Relaxed structures: Ni3Cu3Al2

In Ni3Cu3Al2, one Cu atom in 12 (next to 4 Al, 1 Cu and 3 Ni) was replaced by Ag or Pt. All runs used one cell of 32 atoms, in which the atoms and the lattice relaxed.

Ag substituting for Cu (next to 4 Al, 1 Cu and 3 Ni) in Ni3Cu3Al2 (R3m), 1 in 12, relaxed in r2SCAN:
{"group": "R3m", "cell": {"a": 8.08, "c": 19.849}, "sites": [["Ag", "3a", 0, 0, 0.6292], ["Al", "3a", 0, 0, 0.002], ["Al", "3a", 0, 0, 0.5026], ["Al", "9b", 0.0032, 0.5016, 0.5002], ["Al", "9b", 0.0174, 0.5087, 0.9976], ["Cu", "3a", 0, 0, 0.3816], ["Cu", "3a", 0, 0, 0.7577], ["Cu", "9b", 0.0052, 0.5026, 0.375], ["Cu", "9b", 0.0055, 0.5027, 0.7486], ["Cu", "9b", 0.0065, 0.5033, 0.6224], ["Ni", "3a", 0, 0, 0.129], ["Ni", "3a", 0, 0, 0.2544], ["Ni", "3a", 0, 0, 0.8777], ["Ni", "9b", 0.0039, 0.502, 0.8729], ["Ni", "9b", 0.005, 0.5025, 0.124], ["Ni", "9b", 0.1695, 0.339, 0.5812]]}

Ag substituting for Cu (next to 4 Al, 1 Cu and 3 Ni) in Ni3Cu3Al2 (R3m), 1 in 12, relaxed in PBEsol:
{"group": "R3m", "cell": {"a": 8.06, "c": 19.832}, "sites": [["Ag", "3a", 0, 0, 0.6322], ["Al", "3a", 0, 0, 0.0049], ["Al", "3a", 0, 0, 0.5056], ["Al", "9b", 0.0066, 0.5033, 0.4993], ["Al", "9b", 0.0213, 0.5107, 0.9966], ["Cu", "3a", 0, 0, 0.3846], ["Cu", "3a", 0, 0, 0.7605], ["Cu", "9b", 0.0086, 0.5043, 0.7478], ["Cu", "9b", 0.0086, 0.5043, 0.3742], ["Cu", "9b", 0.0109, 0.5054, 0.6214], ["Ni", "3a", 0, 0, 0.1314], ["Ni", "3a", 0, 0, 0.2566], ["Ni", "3a", 0, 0, 0.8809], ["Ni", "9b", 0.0073, 0.5036, 0.872], ["Ni", "9b", 0.0083, 0.5042, 0.123], ["Ni", "9b", 0.1673, 0.3347, 0.5801]]}

Pt substituting for Cu (next to 4 Al, 1 Cu and 3 Ni) in Ni3Cu3Al2 (R3m), 1 in 12, relaxed in r2SCAN:
{"group": "R3m", "cell": {"a": 8.07, "c": 19.812}, "sites": [["Al", "3a", 0, 0, 0.006], ["Al", "3a", 0, 0, 0.5041], ["Al", "9b", 0.0006, 0.5003, 0], ["Al", "9b", 0.0052, 0.5026, 0.4972], ["Cu", "3a", 0, 0, 0.2499], ["Cu", "3a", 0, 0, 0.6273], ["Cu", "9b", 0.0036, 0.5018, 0.2489], ["Cu", "9b", 0.0041, 0.502, 0.6228], ["Cu", "9b", 0.0065, 0.5033, 0.3741], ["Ni", "3a", 0, 0, 0.1309], ["Ni", "3a", 0, 0, 0.7524], ["Ni", "3a", 0, 0, 0.8775], ["Ni", "9b", 0.003, 0.5015, 0.8736], ["Ni", "9b", 0.0056, 0.5028, 0.1247], ["Ni", "9b", 0.0175, 0.5087, 0.7496], ["Pt", "3a", 0, 0, 0.3793]]}

Pt substituting for Cu (next to 4 Al, 1 Cu and 3 Ni) in Ni3Cu3Al2 (R3m), 1 in 12, relaxed in PBEsol:
{"group": "R3m", "cell": {"a": 8.05, "c": 19.797}, "sites": [["Al", "3a", 0, 0, 0.0086], ["Al", "3a", 0, 0, 0.5068], ["Al", "9b", 0.0047, 0.5023, 0.9989], ["Al", "9b", 0.0082, 0.5041, 0.4963], ["Cu", "3a", 0, 0, 0.2525], ["Cu", "3a", 0, 0, 0.6304], ["Cu", "9b", 0.0071, 0.5036, 0.248], ["Cu", "9b", 0.0079, 0.5039, 0.6219], ["Cu", "9b", 0.0104, 0.5052, 0.3731], ["Ni", "3a", 0, 0, 0.1335], ["Ni", "3a", 0, 0, 0.7551], ["Ni", "3a", 0, 0, 0.8801], ["Ni", "9b", 0.0067, 0.5033, 0.8729], ["Ni", "9b", 0.0085, 0.5043, 0.1239], ["Ni", "9b", 0.0199, 0.51, 0.7488], ["Pt", "3a", 0, 0, 0.3819]]}
